Crystal record: ZrTa2Ru (P4mm)

The starting structure is a calculated one from the Alexandria database (agm003184447).

Method
The geometry is from r2SCAN (500 eV cutoff) under symmetry constraints. Values from the hybrid HSE06 follow a separate relaxation.

Computing times, on virtual CPUs of a shared AMD EPYC server
Method | k-points | One run
r2SCAN | 12×12×6 | 45 s on 1 CPU
r2SCAN+SOC | 12×12×6 | 2 min on 1 CPU
HSE06 | 10×10×5 | 56 s on 4 CPUs
PBEsol+DMFT (w2dynamics) | 16×16×8 | not given
One run is the wall time to compute the 4-atom cell from scratch, at fixed geometry with those k-points, plus any analysis of its bands, orbitals and charges, which differs between methods. DMFT's k-points and times are for primitive cells, which can have fewer atoms, and one run covers its bands and all the iterations of its loop.

The plasma energy is the unscreened one, from the bands' slopes on the Fermi surface, which was sampled on a fine grid of its own, and not on the k-mesh. It is not the plasmon's energy, which is shifted by transitions between bands. Among metals that have been measured, Drude fits to optical data mostly come within 10% of such values for simple and noble metals. They are up to about 40% lower for transition metals and their compounds, and lower still for strongly correlated ones. The mean over directions is a root mean square, and can be far from the value in any one direction: here the values in the basal plane and along c differ by a factor of up to 1.5. Spin-orbit coupling can matter with Ta: in tests on metals with 5d elements, it lowered the plasma energy by 5% typically and 17% at most. The resistivity is only the part that phonons cause in a perfect, ordered crystal, by the Boltzmann equation with harmonic phonons and no thermal expansion. In tests, half of 74 compounds measured 1.1 to 2 times r2SCAN's value, or 1.2 to 2.1 times PBEsol's, in part from their defects. A quarter measured more, carbides often several times as much, and a few about a third less than was computed. Spin-orbit coupling is left out, and can matter with Ta: in tests with Ta, W, Re, Ir and Pt, leaving it out put the resistivity 4 to 36% low. The mean over directions is the inverse of the mean conductivity, and is near a polycrystal's value. HSE06 tends to make a metal's bands too wide and its moments too large, so a GGA is often nearer to measurement.

Structure
The crystal is tetragonal (P4mm). Its primitive cell in POSCAR format:
ZrTa2Ru
1.0
3.2152 0 0
0 3.2152 0
0 0 6.8781
Zr Ru Ta
1 1 2
Direct
0 0 0.0012
0.5 0.5 0.252
0 0 0.4734
0.5 0.5 0.7272

Stability
At 0 K, r2SCAN finds no imaginary vibration in a supercell of 128 atoms.

Properties
Formation energy (eV/atom): r2SCAN gives −0.275, HSE06 gives −0.355
Volume per atom (Å³): r2SCAN gives 17.78, HSE06 gives 17.76
Resistivity from phonons at 300 K (mean over directions), in μΩ cm: r2SCAN gives 17.7
Drude plasma energy (mean over directions), in eV: r2SCAN gives 5.60

It has no band gap in r2SCAN. It has none in HSE06 either. Dynamical mean-field theory (PBEsol+DMFT in w2dynamics; U = 4.7 eV and J = 0.62 eV on Ru d) describes the paramagnet at 600 K. Such results depend on U and J. The paramagnet is a Fermi liquid. It has a mass enhancement of 1.0 and no large unscreened d moment.